Relaxed structures: CdFe2O4

Biaxial strain was applied to CdFe2O4 in the (001) plane. Positive strain is tensile. The atoms and the rest of the lattice relaxed, so that the only stress is the imposed one.

CdFe2O4 (I41/amd), -2% biaxial strain in the (001) plane, spin-polarized, relaxed in PBEsol (VASP):
{"group": "I4_1/amd", "origin": 2, "cell": {"a": 5.905, "c": 9.171}, "sites": [["Cd", "4a", 0, 0.25, 0.875], ["Fe", "8d", 0, 0, 0.5], ["O", "16h", 0, 0.031, 0.2735]]}

CdFe2O4 (I41/amd), -1% biaxial strain in the (001) plane, spin-polarized, relaxed in PBEsol (VASP):
{"group": "I4_1/amd", "origin": 2, "cell": {"a": 5.965, "c": 9.052}, "sites": [["Cd", "4a", 0, 0.25, 0.875], ["Fe", "8d", 0, 0, 0.5], ["O", "16h", 0, 0.0333, 0.2717]]}

CdFe2O4 (I41/amd), +1% biaxial strain in the (001) plane, spin-polarized, relaxed in PBEsol (VASP):
{"group": "I4_1/amd", "origin": 2, "cell": {"a": 6.086, "c": 8.809}, "sites": [["Cd", "4a", 0, 0.25, 0.875], ["Fe", "8d", 0, 0, 0.5], ["O", "16h", 0, 0.0374, 0.2679]]}

CdFe2O4 (I41/amd), +2% biaxial strain in the (001) plane, spin-polarized, relaxed in PBEsol (VASP):
{"group": "I4_1/amd", "origin": 2, "cell": {"a": 6.146, "c": 8.683}, "sites": [["Cd", "4b", 0, 0.25, 0.375], ["Fe", "8c", 0, 0, 0], ["O", "16h", 0, 0.0395, 0.7658]]}

CdFe2O4 (I41/amd), +2% biaxial strain in the (001) plane, other dimensions held, spin-polarized, relaxed in PBEsol (VASP):
{"group": "I4_1/amd", "origin": 2, "cell": {"a": 6.146, "c": 8.934}, "sites": [["Cd", "4a", 0, 0.25, 0.875], ["Fe", "8d", 0, 0, 0.5], ["O", "16h", 0, 0.0376, 0.2685]]}
